Relaxed structures from a DFT study of interstitial Ta in Ga2O3 (C2/m)

They can include metastable forms and reference structures, such as a clean host or a free molecule. Learned potentials proposed many of the starting structures, and made any amorphous part.

A periodic cell (Ga32O48Ta, charge +3), relaxed in r2SCAN:
81
Lattice="7.5168 1.5199 -5.6385 -6.1282 7.5993 -0.0024 4.7396 7.5993 5.6432" pbc="T T T"
O 3.392 6.107 -5.276
Ga 5.262 3.073 -4.647
Ga 5.304 6.078 -4.568
O 7.141 3.029 -4.27
O 1.032 7.548 -4.28
Ga 1.983 9.094 -4.122
Ga 8.098 4.567 -4.013
Ga 2.015 6.022 -4.036
O 4.818 1.488 -3.62
O 4.982 4.541 -3.398
O 4.916 7.563 -3.407
O 2.667 9.096 -2.433
O 2.538 6.025 -2.275
O 2.545 12.157 -2.27
O 8.644 7.607 -2.193
O 2.626 3.015 -2.117
Ga -1.034 9.083 -1.904
Ga 5.532 7.534 -1.693
Ga 5.538 10.658 -1.703
Ga 5.39 4.493 -1.623
Ga -0.733 6.115 -1.642
O 0.29 4.598 -1.4
O 6.41 12.222 -1.391
O 6.429 5.984 -1.34
Ga 2.326 7.582 -1.296
O 0.218 7.733 -1.315
O 6.415 9.099 -1.335
O 0.202 10.458 -1.31
Ga 2.372 10.6 -1.288
Ga 8.318 6.041 -1.067
Ga 2.116 1.518 -1.011
Ga 2.178 4.578 -1.033
Ga 8.292 9.061 -0.933
O 4.158 7.561 -0.407
O 10.226 9.062 -0.367
O 4.155 10.625 -0.396
O 4.062 13.63 -0.368
O -2.023 3.098 -0.308
O 4.04 4.579 -0.334
O -2.065 6.089 -0.334
O -1.953 9.12 -0.265
O 2.119 9.078 -0.055
O 2.018 6.144 0.306
O 8.137 7.529 0.334
O -4.137 7.617 0.294
O 2.013 12.075 0.343
O 1.957 3.026 0.358
Ta 0.216 9.17 0.473
O 8.122 10.701 0.471
Ga 4.212 9.092 0.792
Ga 3.896 6.096 0.988
Ga 3.864 12.154 1.04
Ga 3.908 15.138 0.966
Ga -2.368 7.547 1.112
Ga -2.407 10.729 1.136
O -0.465 10.748 1.329
O -0.309 4.612 1.37
O 5.783 6.121 1.434
O -0.372 7.588 1.361
O 5.749 12.091 1.417
O 5.919 9.098 1.455
Ga 0.74 6.091 1.667
Ga 6.9 7.565 1.711
Ga 0.679 12.191 1.666
Ga 6.848 10.653 1.774
O 3.441 4.67 2.228
O 3.416 7.809 2.154
O -2.585 9.136 2.205
Ga 1.978 9.273 2.239
O 3.483 10.52 2.217
O 3.534 13.673 2.22
O 1.175 12.139 3.428
O 1.292 15.243 3.465
O 1.179 9.126 3.807
Ga 4.009 7.613 3.95
Ga 4.039 10.685 4.033
Ga -2.112 12.209 3.974
O 4.997 9.133 4.245
O -1.086 13.724 4.205
Ga 0.836 13.681 4.557
Ga 0.751 10.701 4.726

A periodic cell (Ga32O48Ta, charge +1), relaxed in r2SCAN:
81
Lattice="7.5168 1.5199 -5.6385 -6.1282 7.5993 -0.0024 4.7396 7.5993 5.6432" pbc="T T T"
O 3.431 6.127 -5.301
Ga 5.131 3.046 -4.626
Ga 5.322 6.079 -4.598
O 6.954 3.021 -4.453
O 1.129 7.693 -4.272
Ga 2.076 9.291 -4.099
Ga 2.086 6.141 -4.011
O 4.827 1.501 -3.493
O 4.816 4.581 -3.479
O 4.938 7.599 -3.455
O 2.597 3.042 -2.262
O 8.828 7.519 -2.261
Ta 3.599 10.64 -2.26
O 2.539 6.051 -2.228
O 2.719 8.932 -2.23
O 2.75 12.345 -2.223
Ga 5.39 4.602 -1.765
Ga -0.722 9.095 -1.784
Ga -0.682 6.08 -1.676
Ga 5.427 7.618 -1.684
O 0.303 10.651 -1.561
O 6.64 8.997 -1.517
O 0.3 4.552 -1.419
O 6.429 6.079 -1.442
O 0.309 7.617 -1.433
Ga 2.234 1.522 -1.121
Ga 2.204 4.537 -1.089
Ga 8.469 9.031 -1.113
Ga 5.896 10.643 -1.083
Ga 8.304 6.139 -1
Ga 2.176 7.509 -1.014
O 4.14 4.566 -0.398
O -1.998 6.074 -0.37
O 4.077 7.624 -0.356
O -1.973 9.131 -0.421
O 10.228 9.065 -0.386
O 3.393 10.63 -0.275
O 4.107 13.641 -0.338
Ga 1.47 10.632 -0.144
O 2.07 3.057 0.232
O -4.061 7.595 0.233
O 2.034 6.016 0.34
O 8.181 7.604 0.327
O 8.057 10.662 0.289
O 1.853 8.882 0.494
O 1.854 12.383 0.497
Ga -2.189 7.539 0.943
Ga -2.16 10.656 0.883
Ga 3.89 6.094 1.042
Ga 3.974 15.213 1.028
Ga 3.819 9.083 1.091
Ga 3.839 12.214 1.101
O 5.772 9.194 1.248
O -0.093 10.626 1.217
O 5.796 12.204 1.265
O -0.286 4.416 1.374
O 5.762 6.204 1.357
O -0.332 7.451 1.363
Ga 0.692 2.828 1.531
Ga 6.825 7.696 1.6
Ga 0.697 5.931 1.655
Ga 6.781 10.697 1.666
Ga 0.524 12.313 1.84
Ga 0.544 8.949 1.854
O 3.711 4.502 2.142
O -2.437 9.13 2.075
O 3.52 7.584 2.221
O 3.548 10.652 2.2
O 3.591 13.734 2.206
O 1.313 12.257 3.44
O 1.181 15.219 3.359
O 1.267 9.12 3.479
Ga 4.062 7.587 3.972
Ga 4.041 10.633 3.981
O -0.863 10.751 4.039
Ga -2.098 12.128 3.963
O 5.057 9.118 4.196
O -1.09 13.653 4.215
Ga 0.923 10.733 4.576
Ga 0.816 13.718 4.584
O 2.697 10.681 5.263

A periodic cell (Ga32O48Ta, charge +5), relaxed in r2SCAN:
81
Lattice="7.5168 1.5199 -5.6385 -6.1282 7.5993 -0.0024 4.7396 7.5993 5.6432" pbc="T T T"
Ga 5.306 3.033 -4.685
Ga 5.281 6.091 -4.686
O 1.144 7.438 -4.403
O 7.17 2.978 -4.288
Ga 2.092 9.067 -4.021
Ga 2.347 6.042 -3.742
O 4.859 1.573 -3.482
O 4.716 4.556 -3.549
O 4.802 7.577 -3.504
O 8.738 7.456 -2.251
O 2.586 12.133 -2.296
O 2.494 9.135 -2.23
Ta 4.592 12.161 -2.242
O 2.678 3.087 -2.04
O 2.689 6.097 -2.026
Ga 5.283 4.593 -1.777
Ga -0.682 6.083 -1.696
Ga 5.327 7.646 -1.731
Ga -0.723 9.114 -1.726
O 6.32 6.083 -1.517
O 0.309 7.611 -1.47
O 6.534 9.025 -1.514
O 0.31 4.562 -1.435
O 0.192 10.692 -1.45
O 6.404 12.125 -1.353
Ga 8.45 9.003 -1.199
Ga 2.17 1.511 -1.027
Ga 8.14 6.105 -1.031
Ga 2.19 7.648 -0.992
Ga 2.045 10.582 -1.038
Ga 2.149 4.595 -0.904
O 4.203 10.821 -0.51
O 4.225 13.472 -0.5
O -2.054 6.057 -0.415
O -2.022 9.067 -0.372
O 10.234 9.058 -0.355
Ga 6.053 10.395 -0.442
Ga 6.074 13.854 -0.401
O 4.097 4.612 -0.317
O 4.093 7.716 -0.319
O 8.017 10.613 0.234
O 2.008 12.164 0.241
O 8.011 13.668 0.241
O -4.089 7.63 0.318
O 8.172 7.55 0.306
O 2.007 9.164 0.345
O 2.032 3.039 0.37
O 2.027 6.095 0.416
Ga -2.08 10.625 0.737
Ga -2.241 7.576 1.028
Ga 3.926 6.095 1.065
Ga 3.831 9.075 1.122
Ga 3.88 12.167 1.052
Ga 3.827 15.243 1.112
O 5.89 9.326 1.238
O -0.368 4.535 1.329
O 5.826 6.129 1.313
O -0.354 7.572 1.341
O 5.97 12.195 1.336
O -0.297 10.643 1.359
Ga 0.584 3.003 1.516
Ga 6.79 7.676 1.58
Ga 0.633 9.089 1.642
Ga 0.67 12.192 1.594
Ga 0.635 6.05 1.655
Ga 7.089 10.743 1.881
O 3.573 10.65 2.143
O 3.553 4.441 2.241
O 3.572 7.578 2.225
O -2.598 9.235 2.222
O 3.567 13.683 2.155
O 1.239 12.159 3.343
O 1.207 15.309 3.328
O 1.24 9.072 3.374
Ga 4.055 10.64 3.926
Ga 4.077 7.555 3.982
O -0.963 13.694 4.143
O 5.034 9.121 4.211
Ga 0.932 10.627 4.423
Ga 0.93 13.764 4.401
O 2.698 10.621 5.246

A periodic cell (Ga32O48Ta, charge +4, atomic moments summing to 0.8 μB), relaxed in r2SCAN:
81
Lattice="7.5168 1.5199 -5.6385 -6.1282 7.5993 -0.0024 4.7396 7.5993 5.6432" pbc="T T T"
O 3.397 6.083 -5.294
Ga 5.299 3.056 -4.713
Ga 5.269 6.052 -4.579
O 7.159 3.018 -4.285
O 1.043 7.555 -4.282
Ga 8.089 4.559 -3.996
Ga 2.036 6.035 -4.021
Ga 1.989 9.092 -4.018
O 4.828 1.487 -3.69
O 4.939 4.506 -3.443
O 4.874 7.536 -3.383
O 2.577 9.106 -2.279
O 2.542 12.152 -2.257
O 2.541 6.056 -2.247
O 8.598 7.607 -2.228
O 2.753 2.995 -2.114
Ga -1.304 9.002 -1.955
Ga 5.359 4.455 -1.656
Ga 5.512 7.509 -1.677
Ga 5.534 10.663 -1.706
Ga -0.737 6.104 -1.646
O 0.315 4.595 -1.419
O 6.409 12.225 -1.389
O 6.403 5.952 -1.35
O 0.121 7.761 -1.312
O 6.363 9.087 -1.262
O 0.13 10.423 -1.313
Ga 2.28 7.57 -1.188
Ga 2.299 10.648 -1.184
Ga 8.306 6.055 -1.086
Ga 2.204 4.585 -1.034
Ga 8.28 9.078 -1
Ga 2.108 1.545 -0.947
O 4.143 7.597 -0.368
O 10.214 9.101 -0.45
O 4.149 10.63 -0.38
O 4.074 13.635 -0.38
O 4.045 4.605 -0.31
O -2.063 6.071 -0.316
O -1.993 9.138 -0.218
O 2.021 9.103 0.177
O 2.001 6.182 0.315
O 8.162 7.52 0.302
O -4.152 7.616 0.337
O 8.15 10.674 0.337
O 2.018 12.057 0.332
O 1.958 3.06 0.367
Ta 0.041 9.166 0.396
Ga 4.385 9.126 0.775
Ga 3.926 15.128 0.931
Ga 3.92 6.126 1.008
Ga 3.905 12.156 1.022
Ga -2.394 7.518 1.16
Ga -2.419 10.775 1.182
O -0.344 4.581 1.341
O -0.415 7.582 1.371
O -0.452 10.749 1.361
O 5.8 12.075 1.436
O 5.824 6.174 1.462
O 6.02 9.118 1.545
Ga 0.677 6.075 1.637
Ga 0.678 12.215 1.649
Ga 7.003 7.577 1.741
Ga 6.978 10.681 1.756
O 3.451 4.716 2.249
O 3.487 7.798 2.162
O -2.608 9.143 2.215
Ga 2.135 9.154 2.16
O 3.493 10.485 2.183
O 3.543 13.656 2.205
O 1.2 12.16 3.404
O 1.028 9.117 3.535
O 1.452 15.308 3.505
Ga 4.075 7.616 3.968
Ga 4.059 10.693 3.999
Ga -2.087 12.223 3.986
O 5.032 9.153 4.239
O -1.035 13.73 4.213
Ga 0.769 10.69 4.628
Ga 0.862 13.667 4.587
O 2.695 10.65 5.249

A periodic cell (Ga64O96Ta, charge +3), relaxed in r2SCAN:
161
Lattice="0 -12.1589 0 10.8679 0 5.6456 -2.7772 -6.0795 11.2817" pbc="T T T"
O -0.326 -10.64 1.372
O -0.277 -7.581 1.365
O -0.277 -4.559 1.367
O -0.277 -1.538 1.363
Ga 0.737 -6.072 1.644
Ga 0.736 -3.046 1.642
Ga 0.651 -12.157 1.688
Ga 0.645 -9.123 1.693
O 3.556 -10.635 2.219
O 3.493 -7.536 2.237
O 3.568 -4.548 2.178
O 3.52 -1.553 2.232
O 1.195 -12.148 3.434
O 1.195 -9.137 3.437
O 1.172 -6.088 3.423
O 1.174 -3.033 3.421
O 7.363 -10.64 3.839
Ga 4.073 -4.555 3.932
Ga 4.029 -10.637 4.012
Ga 4.047 -7.581 3.988
Ga 4.052 -1.528 3.99
O 5.033 -12.16 4.263
O 5.027 -9.109 4.26
O 5.064 -6.074 4.266
O 5.065 -3.038 4.267
Ga 0.834 -13.665 4.576
Ga 0.82 -10.644 4.609
Ga 0.834 -7.618 4.577
Ga 6.985 -6.075 4.554
Ga 0.855 -4.561 4.561
Ga 6.984 -3.043 4.558
Ga 6.899 -12.2 4.747
Ga 6.887 -9.085 4.763
O 2.733 -4.56 5.231
O 2.714 -13.666 5.286
O 2.69 -10.642 5.309
O 2.713 -7.613 5.286
O 8.85 -6.086 5.271
O 8.851 -3.027 5.273
O 8.848 -12.194 5.353
O 8.85 -9.079 5.355
O 6.816 -4.557 5.92
O 0.64 -12.168 6.009
O 0.637 -9.112 6.013
O 6.77 -7.572 6.01
O 0.663 -6.112 5.954
O 0.661 -3.009 5.953
O 6.771 -1.545 6.011
O 6.745 -10.633 6.156
Ga 2.548 -6.116 6.586
Ga 2.549 -3.007 6.588
Ga 2.506 -12.159 6.714
Ga 2.503 -9.126 6.713
Ga 8.688 -7.595 6.699
Ga 8.692 -4.558 6.653
Ga 8.688 -1.524 6.7
Ga 8.626 -10.641 6.754
O 4.409 -12.164 7.029
O -1.719 -10.63 7.013
O 4.407 -9.126 7.022
O 4.419 -6.076 7.032
O 4.419 -3.049 7.034
O -1.703 -13.718 7.061
O -1.707 -7.541 7.062
O -1.544 -4.557 7.081
Ga 5.45 -4.562 7.144
Ga -0.576 -15.162 7.33
Ga 5.408 -13.674 7.265
Ga -0.718 -12.153 7.287
Ga -0.721 -9.105 7.293
Ga 5.402 -7.615 7.26
Ga -0.57 -6.104 7.333
Ga 5.38 -10.644 7.384
O 2.049 -4.561 7.652
O 8.325 -6.072 7.825
O 8.323 -3.048 7.829
O 2.192 -13.728 7.869
O 8.303 -12.185 7.88
O 2.172 -10.644 7.87
O 8.309 -9.096 7.88
O 2.195 -7.558 7.867
O 6.042 -4.569 8.874
O 5.897 -13.657 9.04
O -0.203 -12.152 9.049
O 5.897 -7.641 9.032
O -0.125 -15.226 9.12
O 5.883 -10.65 9.135
O -0.206 -9.096 9.056
O -0.109 -6.033 9.119
Ga 2.35 -4.584 9.368
Ga 8.898 -6.103 9.549
Ga 2.643 -13.722 9.647
Ga 8.771 -12.155 9.642
Ga 2.664 -10.649 9.63
Ga 8.778 -9.135 9.642
Ga 2.648 -7.575 9.644
Ga 8.9 -3.025 9.554
O 9.799 -13.65 9.929
O 3.637 -12.2 9.935
O 9.777 -10.646 9.932
O 3.638 -9.098 9.93
O 9.801 -7.636 9.927
O 9.804 -4.564 9.949
O 3.586 -15.365 9.985
Ga 5.734 -15.217 10.013
Ga 5.702 -6.088 10.012
O 3.589 -5.935 9.982
Ga -0.557 -13.649 10.213
Ga -0.558 -10.628 10.204
Ga -0.564 -7.6 10.222
Ga -0.649 -16.712 10.274
Ga 5.536 -12.171 10.266
Ga 5.536 -9.128 10.26
O 7.536 -15.203 10.889
O 1.295 -13.682 10.944
O 7.423 -12.183 10.941
O 1.325 -10.63 10.923
O 7.425 -9.104 10.937
O 7.537 -6.097 10.878
O 1.422 -16.718 11.005
O 1.308 -7.576 10.95
O 5.5 -4.586 11.249
O -0.792 -15.221 11.635
O 5.393 -13.764 11.627
O -0.732 -12.151 11.601
O -0.73 -9.102 11.6
O 5.395 -7.526 11.615
O -0.785 -6.049 11.635
O 5.382 -10.64 11.653
Ta 3.595 -16.68 11.767
Ga 7.602 -4.577 12.096
Ga 7.274 -13.665 12.309
Ga 1.149 -12.138 12.309
Ga 1.154 -9.117 12.31
Ga 7.274 -7.605 12.283
Ga 0.973 -15.124 12.416
Ga 7.248 -10.633 12.355
Ga 0.997 -6.131 12.401
O 2.928 -15.109 12.619
O 2.987 -6.103 12.636
O 3.057 -12.163 12.669
O 3.063 -9.085 12.666
Ga 4.033 -10.625 12.939
Ga 4.079 -13.658 12.969
Ga 4.094 -7.594 12.968
Ga 5.352 -16.605 13.535
O 6.853 -15.332 13.494
O 6.895 -12.185 13.488
O 6.893 -9.069 13.482
O 6.801 -5.875 13.468
O 4.538 -13.733 14.731
O 4.566 -10.636 14.684
O 4.547 -7.549 14.732
Ga 7.391 -15.17 15.337
Ga 7.408 -12.141 15.257
Ga 7.406 -9.097 15.253
Ga 7.357 -6.072 15.299
O 8.362 -16.711 15.525
O 8.411 -13.675 15.499
O 8.399 -10.619 15.519
O 8.399 -7.557 15.484

A periodic cell (Ga64O96Ta, charge +5), relaxed in r2SCAN:
161
Lattice="0 -12.1589 0 10.8679 0 5.6456 -2.7772 -6.0795 11.2817" pbc="T T T"
O -0.319 -10.65 1.421
O -0.32 -7.595 1.422
O -0.316 -4.576 1.417
O -0.315 -1.51 1.416
Ga 0.641 -9.123 1.497
Ga 0.71 -12.172 1.689
Ga 0.708 -6.073 1.69
Ga 0.681 -3.043 1.666
O 3.529 -7.723 2.25
O 3.512 -4.584 2.208
O 3.506 -1.507 2.203
O 3.528 -10.511 2.252
O 1.213 -9.123 3.368
Ta 3.2 -9.115 3.428
O 1.207 -3.044 3.438
O 1.155 -12.114 3.477
O 1.156 -6.135 3.478
Ga 4.028 -4.587 3.96
Ga 4.02 -1.516 3.955
O 5.153 -12.231 4.157
O 5.15 -6.035 4.172
O 5.013 -3.047 4.243
O 5.002 -9.131 4.328
Ga 7.061 -12.256 4.504
Ga 7.068 -9.126 4.509
Ga 7.061 -5.993 4.501
Ga 0.821 -13.689 4.581
Ga 0.822 -4.558 4.579
Ga 6.929 -3.043 4.611
Ga 0.646 -10.7 4.66
Ga 0.635 -7.541 4.666
Ga 4.669 -10.877 5.23
O 2.827 -10.454 5.175
O 2.833 -7.793 5.175
O 2.724 -13.607 5.316
O 8.832 -12.124 5.309
O 8.835 -9.124 5.319
Ga 4.681 -7.393 5.257
O 8.832 -6.119 5.307
O 2.724 -4.633 5.316
O 8.83 -3.041 5.335
O 6.591 -10.624 5.934
O 0.634 -9.118 5.931
O 6.598 -7.614 5.941
O 0.652 -12.119 6.026
O 0.653 -6.119 6.025
O 6.782 -4.564 5.98
O 0.69 -3.04 5.989
O 6.779 -1.516 5.983
Ga 8.681 -10.659 6.687
Ga 2.497 -9.115 6.739
Ga 8.679 -7.587 6.683
Ga 8.648 -4.546 6.721
Ga 2.564 -3.038 6.669
Ga 8.647 -1.54 6.728
Ga 2.454 -12.21 6.775
Ga 2.459 -6.023 6.777
O 4.496 -11.985 6.904
O 4.501 -6.232 6.91
O -1.67 -13.698 7.032
O -1.67 -10.647 6.993
O 4.551 -9.09 7.027
O -1.668 -7.593 6.989
O -1.668 -4.539 7.031
O 4.459 -3.032 7.006
Ga -0.648 -15.197 7.309
Ga 5.449 -13.647 7.281
Ga -0.722 -12.168 7.336
Ga -0.719 -9.12 7.313
Ga -0.722 -6.071 7.334
Ga 5.455 -4.569 7.28
Ga 5.645 -10.557 7.573
Ga 5.66 -7.633 7.589
O 8.207 -12.135 7.841
O 2.198 -10.637 7.827
O 8.122 -9.124 7.802
O 2.192 -7.592 7.827
O 8.198 -6.111 7.838
O 2.212 -13.702 7.871
O 2.211 -4.53 7.871
O 8.27 -3.044 7.889
O -0.174 -15.199 9.086
O 5.855 -13.635 9.064
O -0.194 -12.152 9.089
O -0.179 -9.122 9.063
O -0.194 -6.09 9.087
O 5.856 -4.596 9.064
O 6.022 -10.611 9.278
O 6.036 -7.618 9.293
Ga 2.717 -13.66 9.628
Ga 8.723 -12.176 9.621
Ga 2.63 -10.623 9.639
Ga 8.616 -9.122 9.61
Ga 2.629 -7.611 9.637
Ga 8.713 -6.068 9.621
Ga 2.722 -4.574 9.627
Ga 8.796 -3.044 9.651
O 9.691 -10.61 9.843
O 9.685 -7.631 9.84
O 9.78 -13.662 9.913
O 3.67 -12.118 9.865
O 3.663 -9.116 9.864
O 3.674 -6.118 9.862
O 9.779 -4.586 9.91
O 3.652 -15.196 9.97
Ga -0.573 -16.735 10.204
Ga 5.577 -15.195 10.218
Ga -0.575 -13.667 10.207
Ga -0.579 -10.629 10.237
Ga -0.574 -7.615 10.235
Ga 5.552 -12.18 10.338
Ga 5.552 -6.05 10.346
Ga 5.514 -9.119 10.453
O 1.35 -16.762 10.91
O 7.431 -15.198 10.929
O 1.348 -13.643 10.913
O 1.297 -10.64 10.932
O 1.298 -7.603 10.931
O 7.442 -12.182 10.975
O 7.428 -9.121 11.029
O 7.443 -6.053 10.981
O -0.699 -15.2 11.612
O 5.374 -13.686 11.646
O -0.76 -9.125 11.636
O 5.372 -4.551 11.649
O -0.728 -12.209 11.672
O 5.359 -10.654 11.715
O 5.36 -7.583 11.718
O -0.727 -6.033 11.671
Ga 1.272 -15.205 12.015
Ga 7.286 -13.686 12.342
Ga 1.133 -12.132 12.321
Ga 1.099 -9.125 12.342
Ga 1.133 -6.116 12.322
Ga 7.285 -4.554 12.346
Ga 7.275 -10.643 12.395
Ga 7.276 -7.596 12.398
O 3.001 -9.122 12.642
O 3.034 -15.201 12.719
O 3.015 -12.176 12.665
O 3.013 -6.07 12.661
Ga 4.041 -16.73 12.947
Ga 4.045 -13.673 12.946
Ga 3.989 -10.636 12.965
Ga 3.99 -7.609 12.967
O 6.898 -15.198 13.494
O 6.93 -12.178 13.519
O 6.956 -9.12 13.537
O 6.934 -6.062 13.523
O 4.557 -16.735 14.713
O 4.558 -13.675 14.714
O 4.596 -10.58 14.689
O 4.6 -7.667 14.689
Ga 7.41 -15.202 15.241
Ga 7.417 -12.166 15.281
Ga 7.386 -9.12 15.311
Ga 7.418 -6.079 15.285
O 8.389 -16.709 15.603
O 8.388 -13.694 15.604
O 8.393 -10.645 15.588
O 8.397 -7.598 15.589

A periodic cell (Ga64O96Ta, charge +4, atomic moments summing to 0.8 μB), relaxed in r2SCAN:
161
Lattice="0 -12.1589 0 10.8679 0 5.6456 -2.7772 -6.0795 11.2817" pbc="T T T"
O -0.299 -7.586 1.357
O -0.29 -4.559 1.378
O -0.3 -1.534 1.355
Ga 0.72 -6.077 1.646
Ga 0.72 -3.043 1.646
Ga 0.629 -12.157 1.695
Ga 0.629 -9.123 1.697
O 3.571 -10.638 2.215
O 3.557 -4.557 2.19
O 3.487 -7.526 2.256
O 3.488 -1.589 2.255
O 1.19 -12.143 3.436
O 1.189 -9.135 3.438
O 1.15 -6.086 3.426
O 1.152 -3.032 3.426
Ga 4.074 -4.555 3.941
Ga 4.026 -10.634 4.017
Ga 4.047 -7.577 4.004
Ga 4.049 -1.533 4.002
O 5.023 -12.161 4.255
O 5.023 -9.108 4.255
O 5.062 -6.073 4.278
O 5.062 -3.038 4.278
Ga 0.83 -13.661 4.581
Ga 0.818 -10.641 4.617
Ga 0.831 -7.617 4.584
Ga 6.971 -6.071 4.579
Ga 0.845 -4.559 4.567
Ga 6.972 -3.043 4.58
Ga 6.89 -12.19 4.701
Ga 6.889 -9.085 4.702
O 2.732 -4.557 5.232
O 2.715 -13.658 5.294
O 8.825 -12.168 5.313
O 2.689 -10.637 5.315
O 8.824 -9.104 5.315
O 2.714 -7.615 5.295
O 8.843 -6.085 5.279
O 8.845 -3.029 5.279
O 0.641 -12.165 6.014
O 0.642 -9.109 6.016
O 6.765 -7.581 6.002
O 0.673 -6.116 5.955
O 6.8 -4.557 5.964
O 0.674 -3 5.954
O 6.767 -1.534 6.004
O 6.745 -10.637 6.068
Ga 2.566 -6.111 6.579
Ga 2.566 -3.003 6.579
Ga 2.51 -12.157 6.724
Ga 8.619 -10.637 6.731
Ga 2.51 -9.12 6.726
Ga 8.664 -7.592 6.693
Ga 8.685 -4.557 6.657
Ga 8.664 -1.523 6.694
O 4.418 -12.16 7.025
O -1.72 -10.632 7.012
O 10.528 -10.639 7.004
O 4.418 -9.117 7.024
O -1.693 -13.73 7.072
O -1.694 -7.537 7.073
O 4.427 -6.064 7.066
O -1.475 -4.556 7.138
O 4.428 -3.053 7.065
Ga 5.462 -4.558 7.234
Ga 5.414 -13.671 7.277
Ga -0.717 -12.154 7.293
Ga 5.397 -10.639 7.345
Ga -0.716 -9.111 7.295
Ga 5.412 -7.605 7.275
Ga -0.524 -15.144 7.356
Ga -0.523 -6.124 7.359
O 2.036 -4.558 7.635
O 8.298 -6.069 7.832
O 8.297 -3.048 7.832
O 2.194 -13.731 7.876
O 8.288 -12.174 7.862
O 2.18 -10.639 7.878
O 8.289 -9.101 7.862
O 2.198 -7.546 7.877
O 5.955 -4.559 9.018
O -0.089 -15.228 9.148
O 5.893 -13.659 9.056
O -0.196 -12.16 9.056
O 5.894 -10.641 9.105
O -0.196 -9.104 9.058
O 5.889 -7.622 9.054
O -0.087 -6.041 9.15
Ga 2.337 -4.566 9.343
Ga 8.889 -6.102 9.547
Ga 8.886 -3.017 9.548
Ga 8.768 -12.147 9.627
Ga 2.668 -10.644 9.639
Ga 8.772 -9.132 9.626
Ga 2.631 -13.715 9.655
Ga 2.633 -7.575 9.658
O 9.789 -13.645 9.926
O 3.638 -12.198 9.942
O 9.773 -10.64 9.924
O 3.64 -9.089 9.944
O 9.789 -7.633 9.93
O 3.564 -15.368 10.018
O 3.566 -5.917 10.023
O 9.775 -4.559 9.99
Ga 5.67 -15.172 10.104
Ga 5.672 -6.107 10.1
Ga -0.555 -13.648 10.227
Ga 5.541 -12.15 10.244
Ga -0.561 -10.633 10.209
Ga 5.543 -9.13 10.243
Ga -0.558 -7.618 10.232
Ga -0.659 -16.713 10.285
O 7.522 -15.209 10.905
O 7.421 -12.184 10.934
O 1.322 -10.638 10.928
O 7.423 -9.094 10.929
O 7.522 -6.071 10.899
O 1.45 -16.719 11.018
O 1.302 -13.695 10.973
O 1.303 -7.581 10.975
O 5.411 -4.56 11.478
O -0.795 -15.232 11.647
O 5.393 -13.782 11.634
O -0.738 -12.16 11.608
O 5.382 -10.64 11.648
O -0.739 -9.115 11.607
O 5.396 -7.498 11.634
O -0.797 -6.049 11.644
Ta 3.454 -16.717 11.778
Ga 7.735 -4.564 12.07
Ga 7.291 -13.66 12.298
Ga 1.143 -12.136 12.319
Ga 1.144 -9.138 12.319
Ga 7.294 -7.622 12.289
Ga 0.955 -15.104 12.447
Ga 7.248 -10.64 12.353
Ga 0.955 -6.17 12.447
O 2.959 -15.13 12.681
O 3.055 -12.166 12.67
O 3.055 -9.112 12.672
O 2.964 -6.146 12.684
Ga 4.041 -10.639 12.949
Ga 4.081 -13.646 12.976
Ga 4.085 -7.635 12.976
Ga 5.521 -16.71 13.501
O 6.868 -15.354 13.488
O 6.895 -12.195 13.485
O 6.893 -9.079 13.482
O 6.87 -5.906 13.481
O 4.552 -13.716 14.73
O 4.559 -10.637 14.703
O 4.551 -7.559 14.73
O 4.482 -16.716 14.925
Ga 7.398 -15.171 15.336
Ga 7.397 -12.152 15.259
Ga 7.397 -9.117 15.257
Ga 7.397 -6.095 15.333
O 8.367 -16.713 15.525
O 8.412 -13.681 15.502
O 8.397 -10.635 15.518
O 8.41 -7.587 15.495

A periodic cell (Ga32O48Ta, charge +5), relaxed in r2SCAN:
81
Lattice="7.5168 1.5199 -5.6385 -6.1282 7.5993 -0.0024 4.7396 7.5993 5.6432" pbc="T T T"
O 3.404 6.092 -5.253
Ga 5.195 2.943 -4.451
Ga 5.202 6.183 -4.431
O 7.174 3.114 -4.29
O 1.091 7.654 -4.285
Ga 2.079 9.176 -3.973
Ga 2.025 6.13 -3.94
O 4.919 1.452 -3.363
O 4.923 4.565 -3.435
O 4.908 7.695 -3.36
O 2.624 6.13 -2.22
O 8.724 7.578 -2.207
O 2.517 9.165 -2.197
O 2.617 3.026 -2.139
O 2.399 12.16 -2.097
Ga 5.544 4.573 -1.707
Ga -0.661 6 -1.621
Ga 5.465 7.64 -1.607
Ga -0.599 9.047 -1.649
Ga 5.449 10.606 -1.623
O 6.514 9.156 -1.398
O 6.347 12.188 -1.42
O 0.34 4.449 -1.287
O 6.43 6.118 -1.329
O 0.33 7.52 -1.308
Ga 2.334 1.41 -1.156
O 0.261 10.615 -1.249
Ga 2.338 4.644 -1.13
Ga 8.31 6.118 -0.965
Ga 2.233 7.623 -1.047
Ga 8.398 9.069 -1.006
Ga 2.175 10.61 -0.948
Ga 8.026 12.138 -0.744
O 4.158 4.555 -0.355
O 4.101 10.627 -0.38
O -1.933 3.032 -0.331
O -2.025 6.044 -0.306
O 4.108 7.59 -0.331
O -1.982 9.098 -0.338
O 10.229 9.151 -0.315
O 4.097 13.689 -0.346
Ta 0.022 3.035 0.062
O 1.953 3.04 0.422
O 2.06 6.02 0.375
O -4.067 7.645 0.361
O 8.189 7.588 0.386
O 2.074 9.086 0.386
O 8.13 10.627 0.418
O 2.069 12.163 0.407
Ga -1.806 10.64 0.78
Ga -2.203 7.596 1.045
Ga 3.982 9.056 1.016
Ga 3.994 12.175 0.985
Ga 3.904 6.106 1.065
Ga 3.93 15.161 1.101
O -0.343 4.497 1.339
O 5.892 12.167 1.329
O 5.86 9.069 1.391
O 5.793 6.025 1.463
O -0.316 7.587 1.458
O -0.152 10.609 1.508
Ga 0.687 6.03 1.67
Ga 6.832 7.548 1.658
Ga 0.767 9.029 1.683
Ga 0.757 12.19 1.689
Ga 6.748 10.614 1.767
O 3.738 10.621 2.108
O 3.504 4.42 2.224
O -2.62 9.274 2.208
O 3.63 13.614 2.245
O 3.566 7.6 2.263
Ga -3.93 10.648 2.275
O 1.253 15.104 3.413
O 1.312 9.257 3.486
Ga 2.656 10.633 3.461
O 1.315 12.003 3.491
Ga 4.083 7.647 4.027
Ga -2.083 12.249 4.03
O -1.02 13.702 4.244
O 5.089 9.192 4.371
Ga 0.864 13.677 4.647
